Relaxed structures: InGaN2

In strained InGaN2, one N atom in 18 (next to 1 Ga and 3 In) was replaced by O or S. All runs used one cell of 36 atoms, in which the atoms and the lattice normal to the strained plane relaxed.

InGaN2 (P3m1), under +1% of biaxial strain in the (0001) plane (on the ordered crystal's own axes), relaxed in PBEsol (Quantum ESPRESSO):
{"group": "P3m1", "cell": {"a": 3.388, "c": 5.456}, "sites": [["Ga", "1b", "1/3", "2/3", 0.0011], ["In", "1a", 0, 0, 0.4983], ["N", "1a", 0, 0, 0.896], ["N", "1b", "1/3", "2/3", 0.3546]]}

O substituting for N (next to 1 Ga and 3 In) in InGaN2 (P3m1), under +1% of biaxial strain in the (0001) plane (on the ordered crystal's own axes), 1 in 18, relaxed in PBEsol (Quantum ESPRESSO):
{"group": "R3m", "cell": {"a": 10.163, "c": 16.446}, "sites": [["Ga", "3a", 0, 0, 0.2276], ["Ga", "3a", 0, 0, 0.5545], ["Ga", "3a", 0, 0, 0.888], ["Ga", "18c", 0.0004, 0.3334, 0.5552], ["In", "9b", 0.1067, 0.5533, 0.7213], ["In", "9b", 0.11, 0.555, 0.0565], ["In", "9b", 0.1107, 0.2213, 0.7216], ["N", "3a", 0, 0, 0.4368], ["N", "3a", 0, 0, 0.7708], ["N", "9b", 0.1106, 0.2212, 0.9237], ["N", "9b", 0.1107, 0.2214, 0.2566], ["N", "9b", 0.111, 0.2221, 0.5896], ["N", "18c", 0.002, 0.3344, 0.771], ["O", "3a", 0, 0, 0.1069]]}

S substituting for N (next to 1 Ga and 3 In) in InGaN2 (P3m1), under +1% of biaxial strain in the (0001) plane (on the ordered crystal's own axes), 1 in 18, relaxed in PBEsol (Quantum ESPRESSO):
{"group": "R3m", "cell": {"a": 10.163, "c": 16.728}, "sites": [["Ga", "3a", 0, 0, 0.2419], ["Ga", "3a", 0, 0, 0.556], ["Ga", "3a", 0, 0, 0.8863], ["Ga", "18c", 0.002, 0.3337, 0.2208], ["In", "9b", 0.0829, 0.5415, 0.7128], ["In", "9b", 0.109, 0.5545, 0.0593], ["In", "9b", 0.1111, 0.2222, 0.7215], ["N", "3a", 0, 0, 0.4393], ["N", "3a", 0, 0, 0.7704], ["N", "9b", 0.109, 0.5545, 0.9282], ["N", "9b", 0.1093, 0.5546, 0.5862], ["N", "9b", 0.1105, 0.5553, 0.2571], ["N", "18c", 0.0003, 0.3345, 0.4385], ["S", "3a", 0, 0, 0.105]]}
